Relaxed structures: ScNiZnAl

In ScNiZnAl, a fraction x of the Zn atoms was replaced by Li. Every composition used one cell of 12 atoms with 3 of these sites, and the atoms and the lattice relaxed.

ScNiZnAl (Imm2), relaxed in r2SCAN (our DFT code):
{"group": "Imm2", "cell": {"a": 4.361, "b": 4.363, "c": 6.147}, "sites": [["Al", "2a", 0, 0, 0.4999], ["Ni", "2b", 0, 0.5, 0.7503], ["Sc", "2a", 0, 0, 0], ["Zn", "2b", 0, 0.5, 0.2498]]}

ScNiZnAl (Imm2), relaxed in PBEsol (our DFT code):
{"group": "Imm2", "cell": {"a": 4.341, "b": 4.343, "c": 6.117}, "sites": [["Al", "2a", 0, 0, 0.4999], ["Ni", "2b", 0, 0.5, 0.7503], ["Sc", "2a", 0, 0, 0], ["Zn", "2b", 0, 0.5, 0.2498]]}

ScNiZnAl (Imm2), relaxed in vdW-DF2 (VASP):
{"group": "Imm2", "cell": {"a": 4.483, "b": 4.485, "c": 6.305}, "sites": [["Al", "2a", 0, 0, 0.4999], ["Ni", "2b", 0, 0.5, 0.7502], ["Sc", "2a", 0, 0, 0], ["Zn", "2b", 0, 0.5, 0.2498]]}

ScNiZnAl (Imm2), relaxed in r2SCAN+rVV10 (our DFT code):
{"group": "Imm2", "cell": {"a": 4.348, "b": 4.35, "c": 6.132}, "sites": [["Al", "2a", 0, 0, 0.5001], ["Ni", "2b", 0, 0.5, 0.2498], ["Sc", "2a", 0, 0, 0], ["Zn", "2b", 0, 0.5, 0.7502]]}

ScNiZnAl (Imm2), relaxed in HSE06 (our DFT code):
{"group": "Imm2", "cell": {"a": 4.384, "b": 4.387, "c": 6.173}, "sites": [["Al", "2a", 0, 0, 0.4999], ["Ni", "2b", 0, 0.5, 0.7504], ["Sc", "2a", 0, 0, 0], ["Zn", "2b", 0, 0.5, 0.2497]]}

Sc3Ni3LiZn2Al3 (Imm2), relaxed in PBEsol (our DFT code):
{"group": "Imm2", "cell": {"a": 4.313, "b": 12.97, "c": 6.151}, "sites": [["Al", "2a", 0, 0, 0.5023], ["Al", "4d", 0, 0.3334, 0.4997], ["Li", "2b", 0, 0.5, 0.7465], ["Ni", "2b", 0, 0.5, 0.2516], ["Ni", "4d", 0, 0.1684, 0.248], ["Sc", "2a", 0, 0, 0.0062], ["Sc", "4d", 0, 0.337, 0.9966], ["Zn", "4d", 0, 0.1684, 0.7524]]}

Sc3Ni3LiZn2Al3 (Imm2), relaxed in vdW-DF2 (VASP):
{"group": "Imm2", "cell": {"a": 4.443, "b": 13.363, "c": 6.329}, "sites": [["Al", "2a", 0, 0, 0.4973], ["Al", "4d", 0, 0.3349, 0.5019], ["Li", "2b", 0, 0.5, 0.7476], ["Ni", "2b", 0, 0.5, 0.2489], ["Ni", "4d", 0, 0.1646, 0.2503], ["Sc", "2a", 0, 0, 0.0039], ["Sc", "4d", 0, 0.3364, 0.9975], ["Zn", "4d", 0, 0.1683, 0.7514]]}

Sc3Ni3LiZn2Al3 (Imm2), relaxed in r2SCAN+rVV10 (our DFT code):
{"group": "Imm2", "cell": {"a": 4.32, "b": 13.002, "c": 6.164}, "sites": [["Al", "2a", 0, 0, 0.5036], ["Al", "4d", 0, 0.333, 0.4993], ["Li", "2b", 0, 0.5, 0.7463], ["Ni", "2b", 0, 0.5, 0.2518], ["Ni", "4d", 0, 0.1689, 0.2472], ["Sc", "2a", 0, 0, 0.0073], ["Sc", "4d", 0, 0.3374, 0.996], ["Zn", "4d", 0, 0.1685, 0.753]]}

Sc3Ni3LiZn2Al3 (Imm2), relaxed in HSE06 (our DFT code):
{"group": "Imm2", "cell": {"a": 4.346, "b": 13.078, "c": 6.211}, "sites": [["Al", "2a", 0, 0, 0.5031], ["Al", "4d", 0, 0.3336, 0.4998], ["Li", "2b", 0, 0.5, 0.7462], ["Ni", "2b", 0, 0.5, 0.2516], ["Ni", "4d", 0, 0.169, 0.2471], ["Sc", "2a", 0, 0, 0.0075], ["Sc", "4d", 0, 0.3375, 0.9959], ["Zn", "4d", 0, 0.1686, 0.753]]}

Sc3Ni3Li2ZnAl3 (Imm2), relaxed in PBEsol (our DFT code):
{"group": "Imm2", "cell": {"a": 4.304, "b": 12.967, "c": 6.145}, "sites": [["Al", "2a", 0, 0, 0.4987], ["Al", "4d", 0, 0.3346, 0.4999], ["Li", "4d", 0, 0.1667, 0.2515], ["Ni", "2b", 0, 0.5, 0.7541], ["Ni", "4d", 0, 0.1647, 0.7497], ["Sc", "2a", 0, 0, 0.008], ["Sc", "4d", 0, 0.3304, 0.9962], ["Zn", "2b", 0, 0.5, 0.2449]]}

Sc3Ni3Li2ZnAl3 (Imm2), relaxed in r2SCAN+rVV10 (our DFT code):
{"group": "Imm2", "cell": {"a": 4.313, "b": 13.004, "c": 6.163}, "sites": [["Al", "2a", 0, 0, 0.5006], ["Al", "4d", 0, 0.3349, 0.5007], ["Li", "4d", 0, 0.1667, 0.7485], ["Ni", "2b", 0, 0.5, 0.245], ["Ni", "4d", 0, 0.1642, 0.2501], ["Sc", "2a", 0, 0, 0.991], ["Sc", "4d", 0, 0.33, 0.0043], ["Zn", "2b", 0, 0.5, 0.756]]}

ScNiLiAl (Imm2), relaxed in r2SCAN (our DFT code):
{"group": "Imm2", "cell": {"a": 4.348, "b": 4.352, "c": 6.151}, "sites": [["Al", "2a", 0, 0, 0.5001], ["Li", "2b", 0, 0.5, 0.2499], ["Ni", "2b", 0, 0.5, 0.7501], ["Sc", "2a", 0, 0, 0]]}

ScNiLiAl (Imm2), relaxed in PBEsol (our DFT code):
{"group": "Imm2", "cell": {"a": 4.324, "b": 4.327, "c": 6.116}, "sites": [["Al", "2a", 0, 0, 0.5001], ["Li", "2b", 0, 0.5, 0.2499], ["Ni", "2b", 0, 0.5, 0.7501], ["Sc", "2a", 0, 0, 0]]}

ScNiLiAl (Imm2), relaxed in vdW-DF2 (VASP):
{"group": "Imm2", "cell": {"a": 4.423, "b": 4.426, "c": 6.256}, "sites": [["Al", "2a", 0, 0, 0.5001], ["Li", "2b", 0, 0.5, 0.2499], ["Ni", "2b", 0, 0.5, 0.7501], ["Sc", "2a", 0, 0, 0]]}

ScNiLiAl (Imm2), relaxed in r2SCAN+rVV10 (our DFT code):
{"group": "Imm2", "cell": {"a": 4.337, "b": 4.341, "c": 6.136}, "sites": [["Al", "2a", 0, 0, 0.4999], ["Li", "2b", 0, 0.5, 0.7501], ["Ni", "2b", 0, 0.5, 0.2499], ["Sc", "2a", 0, 0, 0]]}

ScNiLiAl (Imm2), relaxed in HSE06 (our DFT code):
{"group": "Imm2", "cell": {"a": 4.354, "b": 4.36, "c": 6.158}, "sites": [["Al", "2a", 0, 0, 0.5001], ["Li", "2b", 0, 0.5, 0.2499], ["Ni", "2b", 0, 0.5, 0.75], ["Sc", "2a", 0, 0, 0]]}
